Relaxed structures: BaN3Cl

In BaN3Cl, a fraction x of the Cl atoms was replaced by Br. Every composition used one cell of 10 atoms with 2 of these sites, and the atoms and the lattice relaxed.

BaN3Cl (P21/m), relaxed in HSE06 (VASP):
{"group": "P2_1/m", "cell": {"a": 5.606, "b": 4.525, "c": 7.899, "beta": 101.36}, "sites": [["Ba", "2e", 0.1849, 0.75, 0.264], ["Cl", "2e", 0.2612, 0.25, 0.551], ["N", "2e", 0.139, 0.75, 0.8802], ["N", "2e", 0.344, 0.75, 0.865], ["N", "2e", 0.4528, 0.25, 0.1481]]}

BaN3Cl (P21/m), relaxed in PBEsol (VASP):
{"group": "P2_1/m", "cell": {"a": 5.554, "b": 4.444, "c": 7.729, "beta": 101.62}, "sites": [["Ba", "2e", 0.1839, 0.75, 0.2635], ["Cl", "2e", 0.2625, 0.25, 0.5535], ["N", "2e", 0.1361, 0.75, 0.8787], ["N", "2e", 0.3457, 0.75, 0.8654], ["N", "2e", 0.4465, 0.25, 0.1461]]}

BaN3Cl (P21/m), relaxed in r2SCAN (VASP):
{"group": "P2_1/m", "cell": {"a": 5.602, "b": 4.513, "c": 7.818, "beta": 101.57}, "sites": [["Ba", "2e", 0.1836, 0.75, 0.2629], ["Cl", "2e", 0.263, 0.25, 0.5537], ["N", "2e", 0.1386, 0.75, 0.8785], ["N", "2e", 0.3466, 0.75, 0.867], ["N", "2e", 0.4473, 0.25, 0.1425]]}

BaN3Cl (P21/m), relaxed in mBEEF (VASP):
{"group": "P2_1/m", "cell": {"a": 5.651, "b": 4.583, "c": 7.968, "beta": 101.37}, "sites": [["Ba", "2e", 0.1854, 0.75, 0.2648], ["Cl", "2e", 0.261, 0.25, 0.5511], ["N", "2e", 0.1395, 0.75, 0.8812], ["N", "2e", 0.3442, 0.75, 0.8661], ["N", "2e", 0.4527, 0.25, 0.1465]]}

Ba2N6BrCl (Pm), relaxed in PBEsol (VASP):
{"group": "Pm", "cell": {"a": 5.611, "b": 4.462, "c": 7.876, "beta": 101.32}, "sites": [["Ba", "1a", 0.8195, 0, 0.7456], ["Ba", "1b", 0.1838, 0.5, 0.2589], ["Br", "1b", 0.7373, 0.5, 0.4467], ["Cl", "1a", 0.2632, 0, 0.5532], ["N", "1a", 0.4469, 0, 0.1422], ["N", "1a", 0.6529, 0, 0.1315], ["N", "1a", 0.8612, 0, 0.1199], ["N", "1b", 0.1383, 0.5, 0.8807], ["N", "1b", 0.3457, 0.5, 0.8666], ["N", "1b", 0.5512, 0.5, 0.8547]]}

Ba2N6BrCl (Pm), relaxed in r2SCAN (VASP):
{"group": "Pm", "cell": {"a": 5.66, "b": 4.536, "c": 7.968, "beta": 101.32}, "sites": [["Ba", "1a", 0.8195, 0, 0.7459], ["Ba", "1b", 0.1835, 0.5, 0.2581], ["Br", "1b", 0.7371, 0.5, 0.4467], ["Cl", "1a", 0.264, 0, 0.5537], ["N", "1a", 0.4478, 0, 0.1387], ["N", "1a", 0.6521, 0, 0.1298], ["N", "1a", 0.8584, 0, 0.1195], ["N", "1b", 0.1409, 0.5, 0.8809], ["N", "1b", 0.3465, 0.5, 0.8683], ["N", "1b", 0.5502, 0.5, 0.8583]]}

Ba2N6BrCl (Pm), relaxed in mBEEF (VASP):
{"group": "Pm", "cell": {"a": 5.709, "b": 4.615, "c": 8.101, "beta": 101.11}, "sites": [["Ba", "1a", 0.8183, 0, 0.7441], ["Ba", "1b", 0.1853, 0.5, 0.2603], ["Br", "1b", 0.7388, 0.5, 0.4488], ["Cl", "1a", 0.2623, 0, 0.5515], ["N", "1a", 0.4528, 0, 0.1422], ["N", "1a", 0.654, 0, 0.1304], ["N", "1a", 0.8573, 0, 0.1167], ["N", "1b", 0.1418, 0.5, 0.8835], ["N", "1b", 0.3443, 0.5, 0.8678], ["N", "1b", 0.5451, 0.5, 0.8549]]}

BaN3Br (P21/m), relaxed in PBEsol (VASP):
{"group": "P2_1/m", "cell": {"a": 5.658, "b": 4.485, "c": 8.0, "beta": 101.11}, "sites": [["Ba", "2e", 0.181, 0.75, 0.2509], ["Br", "2e", 0.2637, 0.25, 0.554], ["N", "2e", 0.1406, 0.75, 0.8819], ["N", "2e", 0.3468, 0.75, 0.8694], ["N", "2e", 0.4491, 0.25, 0.1418]]}

BaN3Br (P21/m), relaxed in r2SCAN (VASP):
{"group": "P2_1/m", "cell": {"a": 5.712, "b": 4.563, "c": 8.093, "beta": 101.11}, "sites": [["Ba", "2e", 0.1809, 0.75, 0.2505], ["Br", "2e", 0.264, 0.25, 0.5544], ["N", "2e", 0.1434, 0.75, 0.8825], ["N", "2e", 0.3477, 0.75, 0.8713], ["N", "2e", 0.4502, 0.25, 0.1381]]}
